Monoclinic LiCaMnF6 from first principles

The starting structure is that of LiCaCoF6 (P-31c), with Co replaced by Mn.

Method
VASP relaxed the atoms and the lattice in PBE+U, with PBE PAW potentials (Li_sv, F, Ca_pv, Mn_pv), a 520 eV cutoff, Gaussian smearing of 0.05 eV, U = 3.9 eV on Mn d and 5×5×2 k-points along the computed cell's own vectors. r2SCAN was run once at that geometry, with no U, from the same starting spins. The spins are collinear and spin–orbit coupling is left out, so no moment has an orbital part. An atom's moment is the part within a sphere round it, so the atoms' moments needn't add up to the cell's. In a test, such moments on V to Ni lay typically 0.2 to 0.4 μB from measured ordered moments. In a test, a search of spin orders like the one below ended with antiparallel spins for three in four known antiferromagnets, and with parallel ones for seven in eight ferromagnets.

Computing times, on virtual CPUs of a shared Intel Xeon server
Method | k-points | Work | Runs | Total CPU time
PBE+U (VASP) | 5×5×2 | 1 cell of 18 atoms, relaxed | 29 | 13 h
r2SCAN (VASP) | 5×5×2 | 1 cell of 18 atoms, fixed geometry | 1 | 89 min
A total includes any relaxation, mostly from another method's geometry, and further runs for band edges, spin states, other properties or references, whose cells and meshes can differ.

The PBE+U formation energy is against the pure elements, each relaxed by the same method but with no U on Mn. It includes the fitted corrections of Wang et al. (2021) that the Materials Project uses: −0.462 eV for each F and −1.668 eV for each Mn. In a test on known compounds, such values lay typically 0.05 eV per atom from measured enthalpies, and over 0.18 in one case of ten. It doesn't show whether the crystal is stable against other compounds.

Results
Property | Method and value
Net spin moment of the 18-atom cell | PBE+U gives 8.00 μB, r2SCAN gives 8.00 μB
Formation energy | PBE+U gives −3.379 eV/atom
Volume | PBE+U gives 12.94 Å³ per atom

In PBE+U the state given has parallel spins, and a gap at the computed k-points. Its spins started with sizes of 5 μB on Mn. The crystal was first relaxed from a start with parallel spins, and one other pattern of signs was then tried at that geometry. The first state was taken further. The other had antiparallel spins that cancel, and lay 9 meV per atom of Mn above it. So small a difference leaves the true order open. While the symmetry was kept, the lowest of these states had partly filled d levels and no gap. So it was relaxed again with no symmetry, which lets the d orbitals fill otherwise. That lowered it by 50 meV per atom, and gave the structure and values here. The orders weren't compared again. Any distortions of under 0.02 Å were then averaged out. The crystal started in the space group P-31c and ended in Cc. That change may belong to this one state at 0 K, and need not be seen in a sample.

Structure
The crystal is monoclinic (Cc). Its 18-atom cell in POSCAR format:
LiCaMnF6
1.0
5.2516 0.0784 -0.0222
-2.5579 4.4305 0.0444
-0.0424 0.0734 9.9246
Li F Ca Mn
2 12 2 2
Direct
0.311 0.6651 0.2495
0.6868 0.3531 0.7495
0.6515 0.0181 0.3587
0.0334 0.3683 0.6423
0.6316 0.9779 0.8565
0.9956 0.6453 0.8643
0.3463 0.3655 0.8587
0.9644 0.3338 0.1423
0.6589 0.6496 0.6332
0.3389 0.9896 0.1332
0.0022 0.6486 0.3643
0.3662 0.3452 0.3565
0.3527 0.9824 0.6399
0.6451 0.6286 0.1399
0.9957 0.9919 0.9986
0.0021 0.995 0.4986
0.6594 0.3292 0.2491
0.3384 0.6688 0.7491

Spin moments in μB, in the same order of atoms:
PBE+U: 0.00 0.00 −0.01 0.00 0.00 0.05 −0.01 0.00 0.05 0.05 0.05 0.00 −0.01 −0.01 0.01 0.01 3.82 3.82
r2SCAN: 0.00 0.00 0.00 0.01 0.01 0.06 0.00 0.01 0.06 0.06 0.06 0.01 0.00 0.00 0.01 0.01 3.74 3.74